WNbGeSi3 (Pm)

WNbGeSi3 was derived from WMoGeSi3 (Pm; itself made from WMoSi4 by substitution) by replacing Mo by Nb.

Structure relaxed by PBEsol in the program GPAW. Relaxed separately: the machine-learned potential PET-MAD-S 1.6.

Computing times, on virtual CPUs of a shared server
Method | k-points | One run
PBEsol (GPAW) | 5×10×4 | 2.5 min on 6 CPUs
r2SCAN+rVV10 (VASP) | 5×10×4 | not given
PET-MAD-S 1.6 | n/a | under 1 s on 1 CPU
One run is the wall time to compute the 12-atom cell from scratch, at fixed geometry with those k-points, plus any analysis of its bands, orbitals and charges, which differs between methods.

The density of states is a broadened average over interpolated bands, and can be 20% or more from the value at the Fermi level itself.

The crystal is monoclinic, Pm (No. 6), with a = 6.511 Å, b = 3.254 Å, c = 8.094 Å, β = 90.0°. Its sites are Si 1a (0.000, 0, 0.665), 1a (0.005, 0, 0.341), 1b (0.750, 1/2, 0.827), 1b (0.244, 1/2, 0.165), 1a (1/2, 0, 0.666), 1b (0.250, 1/2, 0.829); Ge 1b (0.755, 1/2, 0.167), 1a (0.496, 0, 0.338); Nb 1a (0.003, 0, 0.997), 1a (0.497, 0, 0.997); W 1b (0.754, 1/2, 0.505), 1b (0.246, 1/2, 0.503).

Method | Formation energy (eV/atom) | Volume per atom (Å³) | Bulk modulus (GPa) | Density of states within 0.4 eV of E_F (states/eV per atom)
PBEsol | −0.425 | 14.29 | n/a | 0.26
PET-MAD-S 1.6 | −0.289 | 14.30 | 172 | n/a

It has no band gap in PBEsol, and the states at the Fermi level are mainly Nb d and W d. Local-orbital optB88-vdW in the program CP2K disagrees on the formation energy, giving −0.139 eV/atom.

At 0 K, PET-MAD-S 1.6 finds no imaginary vibration in a supercell of 24 atoms.